Relaxed structures: MgTaGe

The outermost plane of Mg on both faces of a (001) film of MgTaGe was replaced by Al, Cd or In. The film has 12 atoms in its cell. They relaxed, at the in-plane lattice that an earlier step gave it.

A (001) film of MgTaGe, about 14 Å thick (on the ordered crystal's own axes), relaxed in PBEsol (GPAW):
12
Lattice="3.9657 0 0 0 3.9657 0 0 0 24.7692" pbc="T T F"
Mg 0 1.983 6.564
Ge 1.983 0 6.929
Ta 0 0 8.889
Ta 1.983 1.983 8.889
Ge 0 1.983 10.771
Mg 1.983 0 11.272
Mg 0 1.983 13.497
Ge 1.983 0 13.998
Ta 0 0 15.88
Ta 1.983 1.983 15.88
Ge 0 1.983 17.84
Mg 1.983 0 18.205

A (001) film of MgTaGe, about 14 Å thick (on the ordered crystal's own axes), relaxed in PBEsol+SOC (our DFT code):
12
Lattice="3.9657 0 0 0 3.9657 0 0 0 24.7692" pbc="T T F"
Mg 0 1.983 6.577
Ge 1.983 0 6.949
Ta 0 0 8.897
Ta 1.983 1.983 8.897
Ge 0 1.983 10.769
Mg 1.983 0 11.277
Mg 0 1.983 13.492
Ge 1.983 0 14
Ta 0 0 15.872
Ta 1.983 1.983 15.872
Ge 0 1.983 17.82
Mg 1.983 0 18.192

A (001) film of MgTaGe, about 14 Å thick (on the ordered crystal's own axes), relaxed in SOGGA (VASP):
12
Lattice="3.9657 0 0 0 3.9657 0 0 0 24.7692" pbc="T T F"
Mg 0 1.983 6.585
Ge 1.983 0 6.956
Ta 0 0 8.902
Ta 1.983 1.983 8.902
Ge 0 1.983 10.772
Mg 1.983 0 11.278
Mg 0 1.983 13.491
Ge 1.983 0 13.997
Ta 0 0 15.867
Ta 1.983 1.983 15.867
Ge 0 1.983 17.813
Mg 1.983 0 18.184

A (001) film of MgTaGe, about 14 Å thick (on the ordered crystal's own axes), relaxed in r2SCAN (our DFT code):
12
Lattice="3.9657 0 0 0 3.9657 0 0 0 24.7692" pbc="T T F"
Mg 0 1.983 6.543
Ge 1.983 0 6.909
Ta 0 0 8.876
Ta 1.983 1.983 8.876
Ge 0 1.983 10.765
Mg 1.983 0 11.269
Mg 0 1.983 13.5
Ge 1.983 0 14.004
Ta 0 0 15.893
Ta 1.983 1.983 15.893
Ge 0 1.983 17.86
Mg 1.983 0 18.226

A (001) film of MgTaGe, about 14 Å thick (on the ordered crystal's own axes), with Al for the outermost Mg, relaxed in PBEsol (GPAW):
12
Lattice="3.9657 0 0 0 3.9657 0 0 0 24.6287" pbc="T T F"
Ge 1.983 0 6.685
Al 0 1.983 6.787
Ta 0 0 8.825
Ta 1.983 1.983 8.825
Ge 0 1.983 10.717
Mg 1.983 0 11.211
Mg 0 1.983 13.418
Ge 1.983 0 13.911
Ta 0 0 15.804
Ta 1.983 1.983 15.804
Al 1.983 0 17.842
Ge 0 1.983 17.944

A (001) film of MgTaGe, about 14 Å thick (on the ordered crystal's own axes), with Al for the outermost Mg, relaxed in PBEsol+SOC (our DFT code):
12
Lattice="3.9657 0 0 0 3.9657 0 0 0 24.6287" pbc="T T F"
Ge 1.983 0 6.698
Al 0 1.983 6.805
Ta 0 0 8.831
Ta 1.983 1.983 8.831
Ge 0 1.983 10.718
Mg 1.983 0 11.214
Mg 0 1.983 13.414
Ge 1.983 0 13.911
Ta 0 0 15.798
Ta 1.983 1.983 15.798
Al 1.983 0 17.823
Ge 0 1.983 17.931

A (001) film of MgTaGe, about 14 Å thick (on the ordered crystal's own axes), with Al for the outermost Mg, relaxed in SOGGA (VASP):
12
Lattice="3.9657 0 0 0 3.9657 0 0 0 24.6287" pbc="T T F"
Ge 1.983 0 6.708
Al 0 1.983 6.807
Ta 0 0 8.835
Ta 1.983 1.983 8.835
Ge 0 1.983 10.719
Mg 1.983 0 11.217
Mg 0 1.983 13.412
Ge 1.983 0 13.91
Ta 0 0 15.793
Ta 1.983 1.983 15.793
Al 1.983 0 17.822
Ge 0 1.983 17.921

A (001) film of MgTaGe, about 14 Å thick (on the ordered crystal's own axes), with Al for the outermost Mg, relaxed in r2SCAN (our DFT code):
12
Lattice="3.9657 0 0 0 3.9657 0 0 0 24.6287" pbc="T T F"
Ge 1.983 0 6.647
Al 0 1.983 6.774
Ta 0 0 8.806
Ta 1.983 1.983 8.806
Ge 0 1.983 10.713
Mg 1.983 0 11.211
Mg 0 1.983 13.418
Ge 1.983 0 13.916
Ta 0 0 15.823
Ta 1.983 1.983 15.823
Al 1.983 0 17.855
Ge 0 1.983 17.982

A (001) film of MgTaGe, about 14 Å thick (on the ordered crystal's own axes), with Cd for the outermost Mg, relaxed in PBEsol (GPAW):
12
Lattice="3.9657 0 0 0 3.9657 0 0 0 24.6287" pbc="T T F"
Cd 0 1.983 6.551
Ge 1.983 0 6.818
Ta 0 0 8.822
Ta 1.983 1.983 8.822
Ge 0 1.983 10.699
Mg 1.983 0 11.199
Mg 0 1.983 13.43
Ge 1.983 0 13.93
Ta 0 0 15.807
Ta 1.983 1.983 15.807
Ge 0 1.983 17.81
Cd 1.983 0 18.078

A (001) film of MgTaGe, about 14 Å thick (on the ordered crystal's own axes), with Cd for the outermost Mg, relaxed in PBEsol+SOC (our DFT code):
12
Lattice="3.9657 0 0 0 3.9657 0 0 0 24.6287" pbc="T T F"
Cd 0 1.983 6.557
Ge 1.983 0 6.836
Ta 0 0 8.829
Ta 1.983 1.983 8.829
Ge 0 1.983 10.699
Mg 1.983 0 11.204
Mg 0 1.983 13.425
Ge 1.983 0 13.93
Ta 0 0 15.8
Ta 1.983 1.983 15.8
Ge 0 1.983 17.793
Cd 1.983 0 18.072

A (001) film of MgTaGe, about 14 Å thick (on the ordered crystal's own axes), with Cd for the outermost Mg, relaxed in SOGGA (VASP):
12
Lattice="3.9657 0 0 0 3.9657 0 0 0 24.6287" pbc="T T F"
Cd 0 1.983 6.564
Ge 1.983 0 6.85
Ta 0 0 8.833
Ta 1.983 1.983 8.833
Ge 0 1.983 10.699
Mg 1.983 0 11.205
Mg 0 1.983 13.423
Ge 1.983 0 13.93
Ta 0 0 15.795
Ta 1.983 1.983 15.795
Ge 0 1.983 17.778
Cd 1.983 0 18.065

A (001) film of MgTaGe, about 14 Å thick (on the ordered crystal's own axes), with Cd for the outermost Mg, relaxed in r2SCAN (our DFT code):
12
Lattice="3.9657 0 0 0 3.9657 0 0 0 24.6287" pbc="T T F"
Cd 0 1.983 6.495
Ge 1.983 0 6.812
Ta 0 0 8.809
Ta 1.983 1.983 8.809
Ge 0 1.983 10.693
Mg 1.983 0 11.196
Mg 0 1.983 13.432
Ge 1.983 0 13.936
Ta 0 0 15.82
Ta 1.983 1.983 15.82
Ge 0 1.983 17.817
Cd 1.983 0 18.134

A (001) film of MgTaGe, about 14 Å thick (on the ordered crystal's own axes), with In for the outermost Mg, relaxed in PBEsol (GPAW):
12
Lattice="3.9657 0 0 0 3.9657 0 0 0 24.6287" pbc="T T F"
In 0 1.983 6.452
Ge 1.983 0 6.733
Ta 0 0 8.829
Ta 1.983 1.983 8.829
Ge 0 1.983 10.717
Mg 1.983 0 11.207
Mg 0 1.983 13.422
Ge 1.983 0 13.912
Ta 0 0 15.8
Ta 1.983 1.983 15.8
Ge 0 1.983 17.896
In 1.983 0 18.176

A (001) film of MgTaGe, about 14 Å thick (on the ordered crystal's own axes), with In for the outermost Mg, relaxed in PBEsol+SOC (our DFT code):
12
Lattice="3.9657 0 0 0 3.9657 0 0 0 24.6287" pbc="T T F"
In 0 1.983 6.455
Ge 1.983 0 6.748
Ta 0 0 8.835
Ta 1.983 1.983 8.835
Ge 0 1.983 10.716
Mg 1.983 0 11.21
Mg 0 1.983 13.419
Ge 1.983 0 13.913
Ta 0 0 15.794
Ta 1.983 1.983 15.794
Ge 0 1.983 17.88
In 1.983 0 18.173

A (001) film of MgTaGe, about 14 Å thick (on the ordered crystal's own axes), with In for the outermost Mg, relaxed in SOGGA (VASP):
12
Lattice="3.9657 0 0 0 3.9657 0 0 0 24.6287" pbc="T T F"
In 0 1.983 6.475
Ge 1.983 0 6.762
Ta 0 0 8.84
Ta 1.983 1.983 8.84
Ge 0 1.983 10.719
Mg 1.983 0 11.213
Mg 0 1.983 13.416
Ge 1.983 0 13.91
Ta 0 0 15.788
Ta 1.983 1.983 15.788
Ge 0 1.983 17.867
In 1.983 0 18.153

A (001) film of MgTaGe, about 14 Å thick (on the ordered crystal's own axes), with In for the outermost Mg, relaxed in r2SCAN (our DFT code):
12
Lattice="3.9657 0 0 0 3.9657 0 0 0 24.6287" pbc="T T F"
In 0 1.983 6.401
Ge 1.983 0 6.702
Ta 0 0 8.811
Ta 1.983 1.983 8.811
Ge 0 1.983 10.712
Mg 1.983 0 11.206
Mg 0 1.983 13.422
Ge 1.983 0 13.916
Ta 0 0 15.818
Ta 1.983 1.983 15.818
Ge 0 1.983 17.927
In 1.983 0 18.227
